Relaxed structures: Nb9Mo7

In Nb9Mo7, one Mo atom in 14 (site 2 of 3) was replaced by Cr, Hf or Pb. All runs used one cell of 32 atoms, in which the atoms and the lattice relaxed.

Nb9Mo7 (Pm-3m), relaxed in r2SCAN:
{"group": "Pm-3m", "cell": {"a": 6.455}, "sites": [["Mo", "1b", 0.5, 0.5, 0.5], ["Mo", "3c", 0, 0.5, 0.5], ["Mo", "3d", 0, 0, 0.5], ["Nb", "1a", 0, 0, 0], ["Nb", "8g", 0.2517, 0.2517, 0.2517]]}

Nb9Mo7 (Pm-3m), relaxed in PBEsol:
{"group": "Pm-3m", "cell": {"a": 6.405}, "sites": [["Mo", "1b", 0.5, 0.5, 0.5], ["Mo", "3c", 0, 0.5, 0.5], ["Mo", "3d", 0, 0, 0.5], ["Nb", "1a", 0, 0, 0], ["Nb", "8g", 0.2516, 0.2516, 0.2516]]}

Nb9Mo7 (Pm-3m), relaxed in HSE06:
{"group": "Pm-3m", "cell": {"a": 6.424}, "sites": [["Mo", "1b", 0.5, 0.5, 0.5], ["Mo", "3c", 0, 0.5, 0.5], ["Mo", "3d", 0, 0, 0.5], ["Nb", "1a", 0, 0, 0], ["Nb", "8g", 0.2519, 0.2519, 0.2519]]}

Cr substituting for Mo (site 2 of 3) in Nb9Mo7 (Pm-3m), 1 in 14, relaxed in r2SCAN:
{"group": "I4/mmm", "cell": {"a": 9.109, "c": 12.878}, "sites": [["Cr", "2b", 0, 0, 0.5], ["Mo", "2a", 0, 0, 0], ["Mo", "4d", 0, 0.5, 0.25], ["Mo", "4e", 0, 0, 0.251], ["Mo", "8f", 0.25, 0.25, 0.25], ["Mo", "8h", 0.2488, 0.2488, 0.5], ["Nb", "4c", 0, 0.5, 0], ["Nb", "16n", 0, 0.2461, 0.3753], ["Nb", "16n", 0, 0.2487, 0.1261]]}

Cr substituting for Mo (site 2 of 3) in Nb9Mo7 (Pm-3m), 1 in 14, relaxed in PBEsol:
{"group": "I4/mmm", "cell": {"a": 9.039, "c": 12.779}, "sites": [["Cr", "2b", 0, 0, 0.5], ["Mo", "2a", 0, 0, 0], ["Mo", "4d", 0, 0.5, 0.25], ["Mo", "4e", 0, 0, 0.2511], ["Mo", "8f", 0.25, 0.25, 0.25], ["Mo", "8h", 0.2488, 0.2488, 0.5], ["Nb", "4c", 0, 0.5, 0], ["Nb", "16n", 0, 0.2464, 0.3753], ["Nb", "16n", 0, 0.2488, 0.126]]}

Cr substituting for Mo (site 2 of 3) in Nb9Mo7 (Pm-3m), 1 in 14, relaxed in HSE06:
{"group": "I4/mmm", "cell": {"a": 9.065, "c": 12.816}, "sites": [["Cr", "2b", 0, 0, 0.5], ["Mo", "2a", 0, 0, 0], ["Mo", "4d", 0, 0.5, 0.25], ["Mo", "4e", 0, 0, 0.2508], ["Mo", "8f", 0.25, 0.25, 0.25], ["Mo", "8h", 0.2493, 0.2493, 0.5], ["Nb", "4c", 0, 0.5, 0], ["Nb", "16n", 0, 0.2453, 0.3755], ["Nb", "16n", 0, 0.2488, 0.1264]]}

Hf substituting for Mo (site 2 of 3) in Nb9Mo7 (Pm-3m), 1 in 14, relaxed in r2SCAN:
{"group": "I4/mmm", "cell": {"a": 9.147, "c": 12.984}, "sites": [["Hf", "2b", 0, 0, 0.5], ["Mo", "2a", 0, 0, 0], ["Mo", "4d", 0, 0.5, 0.25], ["Mo", "4e", 0, 0, 0.2506], ["Mo", "8f", 0.25, 0.25, 0.25], ["Mo", "8h", 0.2482, 0.2482, 0.5], ["Nb", "4c", 0, 0.5, 0], ["Nb", "16n", 0, 0.2469, 0.1249], ["Nb", "16n", 0, 0.2539, 0.3707]]}

Hf substituting for Mo (site 2 of 3) in Nb9Mo7 (Pm-3m), 1 in 14, relaxed in PBEsol:
{"group": "I4/mmm", "cell": {"a": 9.076, "c": 12.872}, "sites": [["Hf", "2b", 0, 0, 0.5], ["Mo", "2a", 0, 0, 0], ["Mo", "4d", 0, 0.5, 0.25], ["Mo", "4e", 0, 0, 0.2503], ["Mo", "8f", 0.25, 0.25, 0.25], ["Mo", "8h", 0.2487, 0.2487, 0.5], ["Nb", "4c", 0, 0.5, 0], ["Nb", "16n", 0, 0.2471, 0.125], ["Nb", "16n", 0, 0.2536, 0.3712]]}

Hf substituting for Mo (site 2 of 3) in Nb9Mo7 (Pm-3m), 1 in 14, relaxed in HSE06:
{"group": "I4/mmm", "cell": {"a": 9.104, "c": 12.939}, "sites": [["Hf", "2b", 0, 0, 0.5], ["Mo", "2a", 0, 0, 0], ["Mo", "4d", 0, 0.5, 0.25], ["Mo", "4e", 0, 0, 0.2508], ["Mo", "8f", 0.25, 0.25, 0.25], ["Mo", "8h", 0.2479, 0.2479, 0.5], ["Nb", "4c", 0, 0.5, 0], ["Nb", "16n", 0, 0.2467, 0.1248], ["Nb", "16n", 0, 0.2543, 0.3699]]}

Pb substituting for Mo (site 2 of 3) in Nb9Mo7 (Pm-3m), 1 in 14, relaxed in r2SCAN:
{"group": "I4/mmm", "cell": {"a": 9.165, "c": 13.008}, "sites": [["Mo", "2a", 0, 0, 0], ["Mo", "4d", 0, 0.5, 0.25], ["Mo", "4e", 0, 0, 0.2492], ["Mo", "8f", 0.25, 0.25, 0.25], ["Mo", "8h", 0.2498, 0.2498, 0.5], ["Nb", "4c", 0, 0.5, 0], ["Nb", "16n", 0, 0.2477, 0.1253], ["Nb", "16n", 0, 0.2554, 0.3697], ["Pb", "2b", 0, 0, 0.5]]}

Pb substituting for Mo (site 2 of 3) in Nb9Mo7 (Pm-3m), 1 in 14, relaxed in PBEsol:
{"group": "I4/mmm", "cell": {"a": 9.093, "c": 12.902}, "sites": [["Mo", "2a", 0, 0, 0], ["Mo", "4d", 0, 0.5, 0.25], ["Mo", "4e", 0, 0, 0.249], ["Mo", "8f", 0.25, 0.25, 0.25], ["Mo", "8h", 0.25, 0.25, 0.5], ["Nb", "4c", 0, 0.5, 0], ["Nb", "16n", 0, 0.248, 0.1253], ["Nb", "16n", 0, 0.2555, 0.3698], ["Pb", "2b", 0, 0, 0.5]]}

Pb substituting for Mo (site 2 of 3) in Nb9Mo7 (Pm-3m), 1 in 14, relaxed in HSE06:
{"group": "I4/mmm", "cell": {"a": 9.121, "c": 12.957}, "sites": [["Mo", "2a", 0, 0, 0], ["Mo", "4d", 0, 0.5, 0.25], ["Mo", "4e", 0, 0, 0.2495], ["Mo", "8f", 0.25, 0.25, 0.25], ["Mo", "8h", 0.2495, 0.2495, 0.5], ["Nb", "4c", 0, 0.5, 0], ["Nb", "16n", 0, 0.2475, 0.1254], ["Nb", "16n", 0, 0.2554, 0.3694], ["Pb", "2b", 0, 0, 0.5]]}
